Relaxed structures: MgZnSe2

In MgZnSe2, one Se atom in 26 was replaced by P or Br. All runs used one cell of 52 atoms, in which the atoms and the lattice relaxed.

P substituting for Se in MgZnSe2 (R-3m), 1 in 26, relaxed in r2SCAN:
{"group": "R3", "cell": {"a": 13.77, "c": 18.632}, "sites": [["Mg", "3a", 0, 0, 0.9617], ["Mg", "9b", 0.0266, 0.5916, 0.6285], ["Mg", "9b", 0.0501, 0.1765, 0.2926], ["Mg", "9b", 0.1033, 0.3586, 0.6286], ["Mg", "9b", 0.1796, 0.1297, 0.629], ["P", "3a", 0, 0, 0.2049], ["Se", "3a", 0, 0, 0.7141], ["Se", "9b", 0.0229, 0.5884, 0.8746], ["Se", "9b", 0.0255, 0.5889, 0.3813], ["Se", "9b", 0.0499, 0.1789, 0.5416], ["Se", "9b", 0.052, 0.1811, 0.0462], ["Se", "9b", 0.1017, 0.358, 0.876], ["Se", "9b", 0.1024, 0.3579, 0.381], ["Se", "9b", 0.1786, 0.1284, 0.3797], ["Se", "9b", 0.179, 0.1278, 0.875], ["Zn", "3a", 0, 0, 0.4619], ["Zn", "9b", 0.0242, 0.589, 0.1271], ["Zn", "9b", 0.0522, 0.181, 0.7939], ["Zn", "9b", 0.1011, 0.3582, 0.1277], ["Zn", "9b", 0.1677, 0.121, 0.1363]]}

P substituting for Se in MgZnSe2 (R-3m), 1 in 26, relaxed in PBEsol:
{"group": "R3", "cell": {"a": 13.673, "c": 18.537}, "sites": [["Mg", "3a", 0, 0, 0.9624], ["Mg", "9b", 0.0257, 0.5912, 0.6279], ["Mg", "9b", 0.0502, 0.1746, 0.2918], ["Mg", "9b", 0.1029, 0.3583, 0.6284], ["Mg", "9b", 0.1792, 0.1299, 0.6296], ["P", "3a", 0, 0, 0.2], ["Se", "3a", 0, 0, 0.7135], ["Se", "9b", 0.0211, 0.5873, 0.8755], ["Se", "9b", 0.0213, 0.5856, 0.3846], ["Se", "9b", 0.0506, 0.1794, 0.5409], ["Se", "9b", 0.0534, 0.1832, 0.0458], ["Se", "9b", 0.1012, 0.3592, 0.8761], ["Se", "9b", 0.1036, 0.3584, 0.3819], ["Se", "9b", 0.1779, 0.1271, 0.8739], ["Se", "9b", 0.1784, 0.1276, 0.3809], ["Zn", "3a", 0, 0, 0.4617], ["Zn", "9b", 0.0248, 0.5889, 0.1277], ["Zn", "9b", 0.0511, 0.181, 0.7944], ["Zn", "9b", 0.1008, 0.3581, 0.1277], ["Zn", "9b", 0.1708, 0.1236, 0.1337]]}

Br substituting for Se in MgZnSe2 (R-3m), 1 in 26, relaxed in r2SCAN:
{"group": "R3", "cell": {"a": 13.797, "c": 18.759}, "sites": [["Br", "3a", 0, 0, 0.8579], ["Mg", "3a", 0, 0, 0.115], ["Mg", "9b", 0.0261, 0.4358, 0.7827], ["Mg", "9b", 0.054, 0.8752, 0.4507], ["Mg", "9b", 0.1024, 0.7447, 0.7821], ["Mg", "9b", 0.1862, 0.053, 0.7782], ["Se", "3a", 0, 0, 0.3633], ["Se", "9b", 0.0273, 0.4383, 0.5342], ["Se", "9b", 0.0281, 0.4352, 0.0288], ["Se", "9b", 0.0508, 0.8714, 0.2008], ["Se", "9b", 0.0511, 0.8714, 0.6958], ["Se", "9b", 0.1028, 0.7393, 0.0318], ["Se", "9b", 0.1053, 0.7429, 0.535], ["Se", "9b", 0.1765, 0.0498, 0.0263], ["Se", "9b", 0.1804, 0.0526, 0.5352], ["Zn", "3a", 0, 0, 0.6162], ["Zn", "9b", 0.0253, 0.4363, 0.2815], ["Zn", "9b", 0.056, 0.8598, 0.9568], ["Zn", "9b", 0.1038, 0.7444, 0.2815], ["Zn", "9b", 0.176, 0.0496, 0.2811]]}

Br substituting for Se in MgZnSe2 (R-3m), 1 in 26, relaxed in PBEsol:
{"group": "R3", "cell": {"a": 13.706, "c": 18.652}, "sites": [["Br", "3a", 0, 0, 0.218], ["Mg", "3a", 0, 0, 0.9617], ["Mg", "9b", 0.0248, 0.589, 0.6284], ["Mg", "9b", 0.053, 0.1861, 0.2986], ["Mg", "9b", 0.1024, 0.3595, 0.6277], ["Mg", "9b", 0.1787, 0.1244, 0.6261], ["Se", "3a", 0, 0, 0.7144], ["Se", "9b", 0.029, 0.5904, 0.8744], ["Se", "9b", 0.0309, 0.5944, 0.3792], ["Se", "9b", 0.0499, 0.1764, 0.0515], ["Se", "9b", 0.0529, 0.1806, 0.5408], ["Se", "9b", 0.1018, 0.3616, 0.3824], ["Se", "9b", 0.1052, 0.3608, 0.8752], ["Se", "9b", 0.1796, 0.1285, 0.8754], ["Se", "9b", 0.1796, 0.1285, 0.3817], ["Zn", "3a", 0, 0, 0.4609], ["Zn", "9b", 0.0259, 0.5895, 0.1286], ["Zn", "9b", 0.0504, 0.1767, 0.7958], ["Zn", "9b", 0.1029, 0.359, 0.1286], ["Zn", "9b", 0.1938, 0.7222, 0.7871]]}
